Relaxed structures: Al3AsSb2

In Al3AsSb2, every Al atom was replaced by B, Ga or In. Each began in the structure of Al3AsSb2, and the atoms and the lattice relaxed within its symmetry.

B3AsSb2 (P3m1), relaxed in PBE (VASP):
{"group": "P3m1", "cell": {"a": 3.616, "c": 17.926}, "sites": [["As", "1a", 0, 0, 0.3793], ["As", "1a", 0, 0, 0.7072], ["B", "1a", 0, 0, 0.1688], ["B", "1a", 0, 0, 0.4962], ["B", "1a", 0, 0, 0.8241], ["B", "1c", "2/3", "1/3", 0.3421], ["B", "1c", "2/3", "1/3", 0.67], ["B", "1c", "2/3", "1/3", 0.9966], ["Sb", "1a", 0, 0, 0.0413], ["Sb", "1c", "2/3", "1/3", 0.2134], ["Sb", "1c", "2/3", "1/3", 0.5415], ["Sb", "1c", "2/3", "1/3", 0.8693]]}

In3AsSb2 (P3m1), relaxed in PBE (VASP):
{"group": "P3m1", "cell": {"a": 4.579, "c": 22.598}, "sites": [["As", "1a", 0, 0, 0.3774], ["As", "1a", 0, 0, 0.7049], ["In", "1a", 0, 0, 0.1693], ["In", "1a", 0, 0, 0.4967], ["In", "1a", 0, 0, 0.8238], ["In", "1c", "2/3", "1/3", 0.3426], ["In", "1c", "2/3", "1/3", 0.6697], ["In", "1c", "2/3", "1/3", 0.9965], ["Sb", "1a", 0, 0, 0.0422], ["Sb", "1c", "2/3", "1/3", 0.2146], ["Sb", "1c", "2/3", "1/3", 0.5422], ["Sb", "1c", "2/3", "1/3", 0.8698]]}

Ga3AsSb2 (P3m1), held on the lattice of Al3AsSb2, relaxed in PBE (VASP):
{"group": "P3m1", "cell": {"a": 4.279, "c": 21.158}, "sites": [["As", "1a", 0, 0, 0.378], ["As", "1a", 0, 0, 0.7055], ["Ga", "1a", 0, 0, 0.1692], ["Ga", "1a", 0, 0, 0.4966], ["Ga", "1a", 0, 0, 0.8237], ["Ga", "1c", "2/3", "1/3", 0.3426], ["Ga", "1c", "2/3", "1/3", 0.6698], ["Ga", "1c", "2/3", "1/3", 0.9964], ["Sb", "1a", 0, 0, 0.042], ["Sb", "1c", "2/3", "1/3", 0.2144], ["Sb", "1c", "2/3", "1/3", 0.5421], ["Sb", "1c", "2/3", "1/3", 0.8696]]}
